Relaxed structures: Sn6S2PoTe3

A uniaxial stress strained Sn6S2PoTe3 along [010]. Positive strain is tensile. Indices refer to the conventional cell of the ordered crystal (C2/m). On the hexagonal axes of the simpler crystal in which S and Po aren't told apart, [010] is of the type <11-20>. The atoms and the rest of the lattice relaxed, so that the only stress is the imposed one.

Sn6S2PoTe3 (C2/m), relaxed in SOGGA (VASP):
{"group": "C2/m", "cell": {"a": 7.454, "b": 12.992, "c": 7.448, "beta": 109.9}, "sites": [["Po", "2d", 0, 0.5, 0.5], ["S", "4h", 0, 0.1704, 0.5], ["Sn", "4i", 0.2179, 0, 0.7255], ["Sn", "8j", 0.2442, 0.1783, 0.265], ["Te", "2a", 0, 0, 0], ["Te", "4g", 0, 0.3446, 0]]}

Sn6S2PoTe3 (C2/m), +0.75% uniaxial strain along [010], relaxed in r2SCAN (VASP):
{"group": "C2/m", "cell": {"a": 7.545, "b": 13.583, "c": 7.605, "beta": 110.48}, "sites": [["Po", "2d", 0, 0.5, 0.5], ["S", "4h", 0, 0.1862, 0.5], ["Sn", "4i", 0.234, 0, 0.7487], ["Sn", "8j", 0.2441, 0.1767, 0.2724], ["Te", "2a", 0, 0, 0], ["Te", "4g", 0, 0.3441, 0]]}

Sn6S2PoTe3 (C2/m), +0.75% uniaxial strain along [010], relaxed in PBEsol (VASP):
{"group": "C2/m", "cell": {"a": 7.488, "b": 13.157, "c": 7.494, "beta": 110.11}, "sites": [["Po", "2d", 0, 0.5, 0.5], ["S", "4h", 0, 0.1709, 0.5], ["Sn", "4i", 0.2202, 0, 0.7282], ["Sn", "8j", 0.2447, 0.1779, 0.2658], ["Te", "2a", 0, 0, 0], ["Te", "4g", 0, 0.3438, 0]]}

Sn6S2PoTe3 (C2/m), +1.5% uniaxial strain along [010], relaxed in r2SCAN (VASP):
{"group": "C2/m", "cell": {"a": 7.534, "b": 13.684, "c": 7.596, "beta": 110.65}, "sites": [["Po", "2d", 0, 0.5, 0.5], ["S", "4h", 0, 0.188, 0.5], ["Sn", "4i", 0.2351, 0, 0.7505], ["Sn", "8j", 0.244, 0.1765, 0.273], ["Te", "2a", 0, 0, 0], ["Te", "4g", 0, 0.3442, 0]]}

Sn6S2PoTe3 (C2/m), +1.5% uniaxial strain along [010], relaxed in PBEsol (VASP):
{"group": "C2/m", "cell": {"a": 7.471, "b": 13.255, "c": 7.484, "beta": 110.4}, "sites": [["Po", "2d", 0, 0.5, 0.5], ["S", "4h", 0, 0.1724, 0.5], ["Sn", "4i", 0.2202, 0, 0.7286], ["Sn", "8j", 0.2446, 0.1778, 0.2665], ["Te", "2a", 0, 0, 0], ["Te", "4g", 0, 0.3441, 0]]}

Sn6S2PoTe3 (C2/m), +2.25% uniaxial strain along [010], relaxed in r2SCAN (VASP):
{"group": "C2/m", "cell": {"a": 7.521, "b": 13.786, "c": 7.589, "beta": 110.8}, "sites": [["Po", "2d", 0, 0.5, 0.5], ["S", "4h", 0, 0.1898, 0.5], ["Sn", "4i", 0.2362, 0, 0.7523], ["Sn", "8j", 0.2436, 0.1763, 0.2734], ["Te", "2a", 0, 0, 0], ["Te", "4g", 0, 0.3445, 0]]}

Sn6S2PoTe3 (C2/m), +2.25% uniaxial strain along [010], relaxed in PBEsol (VASP):
{"group": "C2/m", "cell": {"a": 7.454, "b": 13.353, "c": 7.467, "beta": 110.67}, "sites": [["Po", "2d", 0, 0.5, 0.5], ["S", "4h", 0, 0.1738, 0.5], ["Sn", "4i", 0.2208, 0, 0.7296], ["Sn", "8j", 0.2444, 0.1779, 0.2663], ["Te", "2a", 0, 0, 0], ["Te", "4g", 0, 0.3442, 0]]}

Sn6S2PoTe3 (C2/m), +2.25% uniaxial strain along [010], relaxed in SOGGA (VASP):
{"group": "C2/m", "cell": {"a": 7.396, "b": 13.283, "c": 7.412, "beta": 110.79}, "sites": [["Po", "2d", 0, 0.5, 0.5], ["S", "4h", 0, 0.1745, 0.5], ["Sn", "4i", 0.2173, 0, 0.7259], ["Sn", "8j", 0.2439, 0.1781, 0.2661], ["Te", "2a", 0, 0, 0], ["Te", "4g", 0, 0.3455, 0]]}

Sn6S2PoTe3 (C2/m), +2.25% uniaxial strain along [010], other dimensions held, relaxed in r2SCAN (VASP):
{"group": "C2/m", "cell": {"a": 7.559, "b": 13.786, "c": 7.61, "beta": 110.29}, "sites": [["Po", "2d", 0, 0.5, 0.5], ["S", "4h", 0, 0.1911, 0.5], ["Sn", "4i", 0.2403, 0, 0.7569], ["Sn", "8j", 0.2441, 0.1761, 0.2749], ["Te", "2a", 0, 0, 0], ["Te", "4g", 0, 0.3437, 0]]}

Sn6S2PoTe3 (C2/m), +2.25% uniaxial strain along [010], other dimensions held, relaxed in PBEsol (VASP):
{"group": "C2/m", "cell": {"a": 7.508, "b": 13.353, "c": 7.5, "beta": 109.8}, "sites": [["Po", "2d", 0, 0.5, 0.5], ["S", "4h", 0, 0.1725, 0.5], ["Sn", "4i", 0.2224, 0, 0.7308], ["Sn", "8j", 0.2446, 0.178, 0.2675], ["Te", "2a", 0, 0, 0], ["Te", "4g", 0, 0.3436, 0]]}
